Relaxed structures: Y2Mn2O7

One point defect at a time was put into Y2Mn2O7: Mn vacancy; Y vacancy. The perfect cell has 44 atoms. Its lattice was held, and the atoms relaxed.

A neutral Mn vacancy in Y2Mn2O7 (Fd-3m), 44-atom cell, spin-polarized, relaxed in PBEsol:
{"group": "P2/m", "cell": {"a": 6.964, "b": 6.964, "c": 9.849, "beta": 90.0}, "sites": [["Mn", "1b", 0, 0.5, 0], ["Mn", "1c", 0, 0, 0.5], ["Mn", "1e", 0.5, 0.5, 0], ["Mn", "4o", 0.2621, 0.2483, 0.257], ["O", "2m", 0.2201, 0, 0.5871], ["O", "2m", 0.2493, 0, 0.8759], ["O", "2m", 0.2513, 0, 0.1774], ["O", "2n", 0.2429, 0.5, 0.3278], ["O", "2n", 0.2479, 0.5, 0.6252], ["O", "2n", 0.2494, 0.5, 0.9213], ["O", "4o", 0.0526, 0.299, 0.1244], ["O", "4o", 0.0601, 0.2058, 0.3776], ["O", "4o", 0.4529, 0.2959, 0.1214], ["O", "4o", 0.4572, 0.2216, 0.3638], ["Y", "1a", 0, 0, 0], ["Y", "1d", 0.5, 0, 0], ["Y", "1f", 0, 0.5, 0.5], ["Y", "1h", 0.5, 0.5, 0.5], ["Y", "4o", 0.2456, 0.2504, 0.7507]]}

A neutral Y vacancy in Y2Mn2O7 (Fd-3m), 44-atom cell, spin-polarized, relaxed in PBEsol:
{"group": "P2/m", "cell": {"a": 6.964, "b": 6.964, "c": 9.849, "beta": 90.0}, "sites": [["Mn", "1b", 0, 0.5, 0], ["Mn", "1c", 0, 0, 0.5], ["Mn", "1e", 0.5, 0.5, 0], ["Mn", "1g", 0.5, 0, 0.5], ["Mn", "4o", 0.2478, 0.2478, 0.2483], ["O", "2m", 0.2275, 0, 0.1917], ["O", "2m", 0.2507, 0, 0.5783], ["O", "2m", 0.2554, 0, 0.8815], ["O", "2n", 0.2445, 0.5, 0.3271], ["O", "2n", 0.2512, 0.5, 0.6284], ["O", "2n", 0.2519, 0.5, 0.9244], ["O", "4o", 0.046, 0.2987, 0.1252], ["O", "4o", 0.0499, 0.2036, 0.3768], ["O", "4o", 0.4394, 0.3179, 0.1319], ["O", "4o", 0.4495, 0.202, 0.3748], ["Y", "1a", 0, 0, 0], ["Y", "1f", 0, 0.5, 0.5], ["Y", "1h", 0.5, 0.5, 0.5], ["Y", "4o", 0.2637, 0.2453, 0.7592]]}
